Relaxed structures: MgZn3S2Se2

One point defect at a time was put into MgZn3S2Se2: Se-on-Mg antisite; S vacancy. The perfect cell has 32 atoms. Its lattice was held, and the atoms relaxed.

MgZn3S2Se2 (Amm2), relaxed in PBEsol (VASP):
{"group": "Amm2", "cell": {"a": 3.926, "b": 7.91, "c": 11.135}, "sites": [["Mg", "2a", 0, 0, 0.4904], ["S", "4d", 0, 0.2411, 0.8722], ["Se", "2b", 0.5, 0, 0.1272], ["Se", "2b", 0.5, 0, 0.6305], ["Zn", "2a", 0, 0, 0.9949], ["Zn", "4e", 0.5, 0.2481, 0.7563]]}

A neutral Se-on-Mg antisite in MgZn3S2Se2 (Amm2), 32-atom cell, relaxed in PBEsol (VASP):
32
Lattice="0 -7.9099 0 7.8515 -3.9549 5.5676 -7.8515 -3.9549 5.5676" pbc="T T T"
Zn 0.011 -7.91 0.023
Mg 0.05 -3.955 0.066
S 0.072 -6 1.367
S 0.072 -1.91 1.367
Zn -1.877 -5.882 2.601
Zn -1.877 -2.029 2.601
Zn 2.03 -9.783 2.711
Zn 2.03 -6.037 2.711
Se -1.97 -7.91 3.997
Se -5.805 -7.91 4.12
Se 1.805 -7.91 4.121
Se -1.939 -3.955 4.101
Se 2.022 -3.955 4.07
Se 5.842 -7.91 4.22
Zn 0.066 -3.955 5.489
Zn -3.915 -11.865 5.58
Zn 3.937 -11.865 5.595
Mg 3.77 -7.91 5.625
Mg -3.811 -7.91 5.723
Se -0.638 -7.91 6.129
S -3.89 -9.986 6.952
S 3.961 -9.964 6.969
S 3.961 -5.857 6.969
S -3.89 -5.834 6.952
S -0.027 -10.119 7.075
S -0.027 -5.701 7.075
Zn -2.018 -13.775 8.337
Zn -2.018 -9.955 8.337
Zn 2.023 -9.917 8.268
Zn 2.023 -5.904 8.268
Se -1.95 -7.91 9.701
Se 1.976 -7.91 9.67

A neutral S vacancy in MgZn3S2Se2 (Amm2), 32-atom cell, relaxed in PBEsol (VASP):
31
Lattice="0 -7.9099 0 7.8515 -3.9549 5.5676 -7.8515 -3.9549 5.5676" pbc="T T T"
Zn 0 -7.846 0.075
Mg 0 -3.972 0.086
S 0 -1.896 1.406
S 0 -5.98 1.485
Zn -1.936 -9.83 2.723
Zn 1.936 -9.83 2.723
Zn -2.045 -6.003 2.718
Zn 2.045 -6.003 2.718
Se -2.015 -3.965 4.137
Se 2.015 -3.965 4.137
Se -1.885 -7.934 4.221
Se 1.885 -7.934 4.221
Zn 0 -4.505 5.284
Mg -3.976 -7.9 5.636
Mg 3.976 -7.9 5.636
Zn -3.948 -11.829 5.686
Zn 3.948 -11.829 5.686
Mg 0 -8.218 5.985
S -3.812 -9.921 7.022
S 3.812 -9.921 7.022
S 0 -5.955 7.017
S -3.949 -5.856 7.005
S 3.949 -5.856 7.005
Zn -1.465 -9.759 8.146
Zn 1.465 -9.759 8.146
Zn -1.987 -13.771 8.31
Zn 1.987 -13.771 8.31
Se -1.917 -11.723 9.583
Se 1.917 -11.723 9.583
Se -1.954 -7.859 9.73
Se 1.954 -7.859 9.73
